Relaxed structures: WMo2N3

Shear strain was applied to WMo2N3 between [100] and [010]. The strain is the decrease of the right angle between them, in hundredths of a radian. Indices refer to the conventional cell of the ordered crystal (C2/m). On the hexagonal axes of the simpler crystal in which Mo and W aren't told apart, [010] is of the type <11-20> and [100] is of the type <10-12>. Only the atoms relaxed in the strained cells.

WMo2N3 (C2/m), unstable to distortion according to a learned potential, relaxed in r2SCAN (VASP):
{"group": "C2/m", "cell": {"a": 12.456, "b": 2.846, "c": 7.558, "beta": 115.86}, "sites": [["Mo", "2a", 0, 0, 0], ["Mo", "2d", 0, 0.5, 0.5], ["Mo", "4i", 0.166, 0.5, 0.3339], ["N", "4i", 0.0264, 0, 0.3039], ["N", "4i", 0.14, 0.5, 0.0267], ["N", "4i", 0.1949, 0.5, 0.6404], ["W", "4i", 0.1659, 0, 0.8313]]}

WMo2N3 (C2/m), unstable to distortion according to a learned potential, relaxed in PBEsol (VASP):
{"group": "C2/m", "cell": {"a": 12.37, "b": 2.829, "c": 7.508, "beta": 115.79}, "sites": [["Mo", "2a", 0, 0, 0], ["Mo", "2d", 0, 0.5, 0.5], ["Mo", "4i", 0.1661, 0.5, 0.334], ["N", "4i", 0.0267, 0, 0.3041], ["N", "4i", 0.1395, 0.5, 0.0272], ["N", "4i", 0.1949, 0.5, 0.64], ["W", "4i", 0.1661, 0, 0.8317]]}

WMo2N3 (C2/m), +1.8% shear strain between [100] and [010], relaxed in r2SCAN (VASP):
{"group": "P-1", "cell": {"a": 2.846, "b": 6.364, "c": 7.532, "alpha": 65.27, "beta": 79.52, "gamma": 78.11}, "sites": [["Mo", "1a", 0, 0, 0], ["Mo", "1h", 0.5, 0.5, 0.5], ["Mo", "2i", 0.3341, 0.9981, 0.3339], ["N", "2i", 0.0275, 0.2511, 0.6962], ["N", "2i", 0.3039, 0.7495, 0.6404], ["N", "2i", 0.362, 0.2533, 0.0268], ["W", "2i", 0.1642, 0.4995, 0.1687]]}

WMo2N3 (C2/m), +1.8% shear strain between [100] and [010], relaxed in PBEsol (VASP):
{"group": "P-1", "cell": {"a": 2.829, "b": 6.32, "c": 7.487, "alpha": 65.24, "beta": 79.52, "gamma": 78.1}, "sites": [["Mo", "1a", 0, 0, 0], ["Mo", "1h", 0.5, 0.5, 0.5], ["Mo", "2i", 0.3339, 0.9981, 0.334], ["N", "2i", 0.028, 0.2507, 0.6959], ["N", "2i", 0.3039, 0.7499, 0.6399], ["N", "2i", 0.3623, 0.2519, 0.0272], ["W", "2i", 0.165, 0.4995, 0.1683]]}

WMo2N3 (C2/m), +3.6% shear strain between [100] and [010], relaxed in r2SCAN (VASP):
{"group": "P-1", "cell": {"a": 2.846, "b": 6.339, "c": 7.522, "alpha": 65.44, "beta": 79.91, "gamma": 79.1}, "sites": [["Mo", "1a", 0, 0, 0], ["Mo", "1h", 0.5, 0.5, 0.5], ["Mo", "2i", 0.3341, 0.9981, 0.334], ["N", "2i", 0.0285, 0.2512, 0.6963], ["N", "2i", 0.3027, 0.7493, 0.6403], ["N", "2i", 0.364, 0.2533, 0.027], ["W", "2i", 0.1625, 0.4996, 0.1686]]}

WMo2N3 (C2/m), +3.6% shear strain between [100] and [010], relaxed in PBEsol (VASP):
{"group": "P-1", "cell": {"a": 2.83, "b": 6.296, "c": 7.478, "alpha": 65.4, "beta": 79.91, "gamma": 79.08}, "sites": [["Mo", "1a", 0, 0, 0], ["Mo", "1h", 0.5, 0.5, 0.5], ["Mo", "2i", 0.3339, 0.9981, 0.334], ["N", "2i", 0.0293, 0.2508, 0.6961], ["N", "2i", 0.3028, 0.7498, 0.6398], ["N", "2i", 0.3641, 0.2519, 0.0274], ["W", "2i", 0.1639, 0.4996, 0.1683]]}

WMo2N3 (C2/m), +5.4% shear strain between [100] and [010], relaxed in r2SCAN (VASP):
{"group": "P-1", "cell": {"a": 2.846, "b": 6.315, "c": 7.512, "alpha": 65.6, "beta": 80.31, "gamma": 80.09}, "sites": [["Mo", "1a", 0, 0, 0], ["Mo", "1h", 0.5, 0.5, 0.5], ["Mo", "2i", 0.3343, 0.998, 0.3342], ["N", "2i", 0.0295, 0.2514, 0.6966], ["N", "2i", 0.3015, 0.7491, 0.6402], ["N", "2i", 0.3657, 0.2532, 0.0273], ["W", "2i", 0.1612, 0.4998, 0.1682]]}

WMo2N3 (C2/m), +5.4% shear strain between [100] and [010], relaxed in PBEsol (VASP):
{"group": "P-1", "cell": {"a": 2.83, "b": 6.272, "c": 7.468, "alpha": 65.57, "beta": 80.3, "gamma": 80.07}, "sites": [["Mo", "1a", 0, 0, 0], ["Mo", "1h", 0.5, 0.5, 0.5], ["Mo", "2i", 0.334, 0.998, 0.3341], ["N", "2i", 0.0305, 0.2509, 0.6964], ["N", "2i", 0.3017, 0.7496, 0.6396], ["N", "2i", 0.3656, 0.2519, 0.0278], ["W", "2i", 0.163, 0.4997, 0.1681]]}
